Relaxed structures: Fe2GeSi

Films of Fe2GeSi with (001) faces were cut to different thicknesses. Each has the bulk's composition, and bare surfaces. The in-plane lattice was held at the bulk's, and all atoms relaxed.

The (001) surface of Fe2GeSi (P21), 4.6 Å film, spin-polarized, relaxed in PBE (GPAW):
8
Lattice="4.5763 0 0 0 4.5773 0 0 0 16.7101" pbc="T T F"
Ge 1.809 1.702 6.692
Si 0.491 3.922 7.173
Fe 2.792 4.038 7.363
Fe 4.06 1.711 7.627
Fe 1.772 2.756 9.083
Fe 0.504 0.43 9.348
Si 2.779 0.546 9.537
Ge 4.098 2.765 10.018

The (001) surface of Fe2GeSi (P21), 9.2 Å film, spin-polarized, relaxed in PBE (GPAW):
16
Lattice="4.5763 0 0 0 4.5773 0 0 0 21.2952" pbc="T T F"
Ge 1.729 0.885 6.284
Fe 4.03 1.341 6.788
Si 0.698 3.036 7.786
Fe 2.9 3.89 7.856
Fe 0.607 0.6 8.82
Si 2.91 1.54 8.775
Fe 1.599 2.836 10.098
Ge 3.833 3.768 10.192
Ge 1.545 0.645 11.103
Fe 3.887 1.577 11.197
Si 0.622 2.873 12.52
Fe 2.895 3.813 12.475
Fe 0.612 0.523 13.44
Si 2.986 1.377 13.509
Fe 1.742 3.072 14.507
Ge 4.017 3.528 15.011

The (001) surface of Fe2GeSi (P21), 13.8 Å film, spin-polarized, relaxed in PBE (GPAW):
24
Lattice="4.5763 0 0 0 4.5773 0 0 0 25.8803" pbc="T T F"
Ge 1.748 0.886 6.284
Fe 4.047 1.327 6.793
Si 0.706 3.035 7.774
Fe 2.912 3.883 7.863
Fe 0.631 0.591 8.819
Si 2.938 1.531 8.786
Fe 1.616 2.837 10.084
Ge 3.85 3.77 10.204
Ge 1.541 0.644 11.094
Fe 3.918 1.591 11.182
Fe 2.87 3.825 12.437
Si 0.682 2.895 12.546
Si 2.97 1.464 13.334
Fe 0.582 0.534 13.444
Fe 1.629 2.767 14.699
Ge 3.829 3.714 14.786
Ge 1.562 0.588 15.676
Fe 3.904 1.522 15.796
Si 0.65 2.827 17.094
Fe 2.92 3.767 17.062
Fe 0.624 0.475 18.017
Si 2.994 1.324 18.106
Fe 1.759 3.031 19.087
Ge 4.036 3.472 19.596
